Relaxed structures: TaNbWSi6

One point defect at a time was put into TaNbWSi6: Si vacancy (next to 3 Nb, 5 Si, 1 Ta and 1 W); W-on-Si antisite (next to 1 Nb, 5 Si, 3 Ta and 1 W); Ta-on-Si antisite (next to 1 Nb, 5 Si, 1 Ta and 3 W). The perfect cell has 27 atoms. Its lattice was held, and the atoms relaxed.

A neutral Si vacancy (next to 3 Nb, 5 Si, 1 Ta and 1 W) in TaNbWSi6 (Fmm2), 27-atom cell, relaxed in r2SCAN:
26
Lattice="0 4.0158 6.8923 0 -4.0158 6.8923 6.9071 -4.0158 0" pbc="T T T"
Si 4.617 -2.672 0.033
W 4.594 -4.013 2.309
Si 4.609 -1.341 2.298
Ta 2.3 -4.01 4.607
Si 0 -2.669 4.584
Si 4.648 -2.681 4.602
Si 2.309 -1.347 4.57
Ta 0 -0.014 4.577
Ta 4.607 0.006 4.607
Si 2.259 1.335 4.602
Si 2.373 -5.33 6.932
Nb 4.635 -3.995 6.875
Si 2.29 -2.672 6.925
Si 0 -1.338 6.927
Si 4.534 -1.314 6.932
Nb 2.273 0.021 6.875
Nb 0 3.998 6.88
Si 4.656 -2.681 9.149
Si 2.251 1.335 9.149
W 2.314 -4.013 9.201
Si 0 -2.685 9.17
Si 2.298 -1.341 9.19
W 0 -0.027 9.25
Si 0 2.651 9.192
Si 0 -1.34 11.396
Si 4.599 -1.347 11.462

A neutral Si vacancy (next to 3 Nb, 5 Si, 1 Ta and 1 W) in TaNbWSi6 (Fmm2), 27-atom cell, relaxed in PBEsol:
26
Lattice="0 4.0181 6.8656 0 -4.0181 6.8656 6.8774 -4.0181 0" pbc="T T T"
Si 4.59 -2.67 0.029
W 4.573 -4.014 2.298
Si 4.588 -1.342 2.287
Si 0 1.333 2.277
Ta 2.288 -4.012 4.59
Si 0 -2.668 4.562
Si 4.622 -2.681 4.583
Si 2.298 -1.348 4.555
Ta 0 -0.014 4.563
Si 2.256 1.337 4.583
Nb 4.618 -3.998 6.848
Nb 2.259 0.02 6.848
Si 2.34 -5.34 6.901
Si 2.287 -2.67 6.895
Si 0 -1.341 6.902
Si 4.538 -1.322 6.901
Si 4.63 -2.683 9.117
Si 2.247 1.335 9.117
Si 0 2.644 9.125
W 2.304 -4.014 9.164
Si 2.289 -1.342 9.153
W 0 -0.029 9.215
Si 0 -1.348 11.381
Si 4.579 -1.348 11.42
Ta 4.589 -4.012 11.455
Nb 0 0.004 13.719

A neutral W-on-Si antisite (next to 1 Nb, 5 Si, 3 Ta and 1 W) in TaNbWSi6 (Fmm2), 27-atom cell, relaxed in r2SCAN:
27
Lattice="0 4.0158 6.8923 0 -4.0158 6.8923 6.9071 -4.0158 0" pbc="T T T"
Si 2.304 -1.343 0.037
Si 4.589 -2.671 0.055
Si 0 -1.236 2.207
W 4.574 -4.009 2.322
Si 2.298 -2.662 2.324
Si 4.601 -1.368 2.313
Si 4.605 -5.342 4.637
Ta 2.315 -4.032 4.622
Si 4.606 -2.673 4.603
Si 2.302 -1.326 4.637
Ta 0 0.028 4.58
Ta 4.592 -0.017 4.622
Si 2.301 1.343 4.603
Si 0 2.657 4.571
Si 0 -1.375 6.826
Nb 4.611 -4.009 6.94
Si 2.318 -2.671 6.947
Si 4.603 -1.343 6.929
Nb 2.297 0.007 6.94
Si 0 1.343 6.896
W 0 -0.083 9.113
W 2.334 -4.009 9.214
Si 0 -2.681 9.179
Si 4.609 -2.662 9.216
Si 2.306 -1.368 9.205
W 0 1.34 11.223
Nb 0 0.004 13.759

A neutral W-on-Si antisite (next to 1 Nb, 5 Si, 3 Ta and 1 W) in TaNbWSi6 (Fmm2), 27-atom cell, relaxed in PBEsol:
27
Lattice="0 4.0181 6.8656 0 -4.0181 6.8656 6.8774 -4.0181 0" pbc="T T T"
Si 2.296 -1.344 0.038
Si 4.568 -2.672 0.057
Si 0 -1.23 2.187
W 4.553 -4.011 2.318
Si 2.283 -2.664 2.319
Si 4.58 -1.371 2.307
Si 4.591 -5.349 4.631
Ta 2.305 -4.034 4.608
Si 4.585 -2.672 4.592
Si 2.287 -1.331 4.631
Ta 0 0.03 4.562
Ta 4.573 -0.016 4.608
Si 2.292 1.346 4.592
Si 0 -1.386 6.784
Nb 4.593 -4.011 6.919
Si 2.31 -2.672 6.923
Si 4.582 -1.344 6.904
Nb 2.284 0.007 6.919
Si 0 1.347 6.865
Si 0 -2.683 9.138
W 0 -0.094 9.065
W 2.325 -4.011 9.184
Si 4.594 -2.664 9.185
Si 2.298 -1.371 9.173
W 0 1.348 11.15
Si 0 -1.352 11.417
Nb 0 0.006 13.698

A neutral Ta-on-Si antisite (next to 1 Nb, 5 Si, 1 Ta and 3 W) in TaNbWSi6 (Fmm2), 27-atom cell, relaxed in r2SCAN:
27
Lattice="0 4.0158 6.8923 0 -4.0158 6.8923 6.9071 -4.0158 0" pbc="T T T"
Si 4.6 -2.685 0.036
Ta 2.302 -2.618 2.2
Si 6.841 -5.323 2.325
Ta 6.896 -4.018 4.616
Si 0.007 -2.676 4.589
Si 4.598 -2.676 4.589
Si 2.302 -1.333 4.606
Ta 4.616 -0.002 4.616
Si 0.006 2.657 4.584
Nb 2.302 -0.052 6.834
Nb 4.617 -4.028 6.899
Si 2.302 -2.68 6.913
Si -0.001 -1.368 6.919
Si 4.605 -1.368 6.919
Nb 6.895 -0.012 6.899
Si 0.005 1.331 6.928
Si 4.671 -5.323 9.217
W 6.878 -4.046 9.202
W 2.302 -3.933 9.203
Si 0.01 -2.674 9.197
Si 4.595 -2.674 9.197
Si 2.302 -1.333 9.185
W 4.634 -0.03 9.202
Si 2.302 -2.667 11.458
Si 4.599 -1.359 11.477
Ta 2.302 -0.016 11.488
Si 2.302 -1.296 13.688

A neutral Ta-on-Si antisite (next to 1 Nb, 5 Si, 1 Ta and 3 W) in TaNbWSi6 (Fmm2), 27-atom cell, relaxed in PBEsol:
27
Lattice="0 4.0181 6.8656 0 -4.0181 6.8656 6.8774 -4.0181 0" pbc="T T T"
Si 4.58 -2.685 0.037
Si 6.818 -5.33 2.323
Ta 6.868 -4.018 4.602
Si 0.005 -2.677 4.58
Si 4.58 -2.677 4.58
Si 2.292 -1.341 4.572
Ta 4.594 0 4.602
Si 0.005 2.66 4.573
Nb 2.292 -0.057 6.798
Si 6.875 -5.389 6.893
Nb 4.596 -4.031 6.879
Si 2.292 -2.681 6.883
Si 4.587 -1.371 6.893
Nb 6.866 -0.013 6.879
Si 0.005 1.333 6.903
Ta 2.292 1.395 9.028
Si 2.292 -1.331 9.144
Si 4.644 -5.33 9.188
W 6.848 -4.048 9.17
W 2.292 -3.939 9.168
Si 0.01 -2.674 9.164
Si 4.575 -2.674 9.164
W 4.614 -0.03 9.17
Si 2.292 -2.665 11.412
Si 4.58 -1.358 11.438
Ta 2.292 -0.011 11.434
Si 2.292 -1.294 13.626
